Crystal record: TiW2Al9 (Fmmm)

This crystal was modelled from TiAl3 (I4/mmm) by replacing 66.7% of the Ti by W in an ordered pattern.

How was it computed?
Structure relaxed by r2SCAN in our DFT code. Relaxed separately: the hybrid HSE06 (our DFT code), PBEsol (VASP) and the machine-learned potential PET-OMAD-S.

Computing times, on virtual CPUs of a shared AMD EPYC server
Method | k-points | One run
r2SCAN (our DFT code) | 7×7×7 | 74 s on 1 CPU
r2SCAN (VASP) | 7×7×7 | not given
PBEsol (VASP) | 7×7×7 | not given
OFR2 (VASP) | 7×7×7 | not given
r2SCAN+SOC (our DFT code) | 7×7×7 | 94 s on 2 CPUs
HSE06 (our DFT code) | 7×7×7 | 37 s on 8 CPUs
PET-OMAD-S | n/a | under 1 s on 1 CPU
PBEsol+DMFT (w2dynamics) | 8×8×8 | not given
One run is the wall time to compute the 12-atom cell from scratch, at fixed geometry with those k-points, plus any analysis of its bands, orbitals and charges, which differs between methods. DMFT's k-points and times are for primitive cells, which can have fewer atoms, and one run covers its bands and all the iterations of its loop.

HSE06 tends to make a metal's bands too wide and its moments too large, so a GGA is often nearer to measurement. The density of states is a broadened average over interpolated bands, and can be 20% or more from the value at the Fermi level itself.

Where are the atoms?
data_TiW2Al9
_symmetry_space_group_name_H-M 'Fmmm'
_symmetry_Int_Tables_number 69
_cell_length_a 5.365
_cell_length_b 8.338
_cell_length_c 16.118
_cell_angle_alpha 90
_cell_angle_beta 90
_cell_angle_gamma 90
loop_
_atom_site_label
_atom_site_fract_x
_atom_site_fract_y
_atom_site_fract_z
Al1 0 0 0.3348
Al2 0 0 0
Al3 0.25 0.25 0.25
Al4 0.25 0.25 0.083
W1 0 0 0.1696
Ti1 0 0 0.5

What is known of its stability?
At 0 K, PET-OMAD-S finds it unstable, with imaginary vibration at the zone centre (down to 36i cm⁻¹). Its r2SCAN energy of mixing from TiAl3 and WAl3 in the I4/mmm structure is −42 meV/atom.

What does the calculation predict?
Method | Formation energy (eV/atom) | Volume per atom (Å³) | Density of states within 0.4 eV of E_F (states/eV per atom)
r2SCAN | −0.273 | 15.02 | 0.34
HSE06 | −0.273 | 15.01 | 0.27
PBEsol | −0.238 | 14.99 | 0.39
PET-OMAD-S | −0.239 | 14.95 | n/a

It has no band gap in r2SCAN. It has none in HSE06 either. The force field EAM disagrees on the volume per atom, giving 16.78 Å³. Dynamical mean-field theory (PBEsol+DMFT in w2dynamics; U = 3.7 eV and J = 0.57 eV on Ti d) describes the paramagnet at 600 K. Such results depend on U and J. The paramagnet is a Fermi liquid. It has a mass enhancement of 1.0 and no large unscreened d moment.